Relaxed structures: Al2GeSiO7

Films of Al2GeSiO7 with (010) faces were cut to different thicknesses. Each has the bulk's composition, and bare surfaces. Indices refer to the conventional cell of the ordered crystal (Cm). The in-plane lattice was held at the bulk's, and all atoms relaxed.

The (010) surface of Al2GeSiO7 (Cm), 7.8 Å film, relaxed in PBEsol (Quantum ESPRESSO):
22
Lattice="4.9266 0.0009 0 -2.1258 5.9893 0 0 0 19.9076" pbc="T T F"
O 3.655 1.192 6.504
O -0.64 4.879 6.55
Al -2.076 5.935 6.952
O 1.446 3.038 7.11
Ge 2.461 1.679 7.72
Si 0.412 4.245 7.672
O 1.673 5.279 8.149
O 0.966 0.759 8.255
O -0.46 3.968 8.983
O 3.336 1.682 9.326
Al 4.631 0.291 9.594
Al 3.568 3.285 10.314
O 2.273 4.676 10.582
O 0.603 0.974 10.924
O -0.097 3.754 11.652
O 2.736 2.284 11.758
Si 1.475 1.25 12.236
Ge 1.398 4.674 12.188
O 2.509 0.043 12.797
Al -1.013 2.941 12.956
O 0.423 1.884 13.357
O 2.592 4.186 13.404
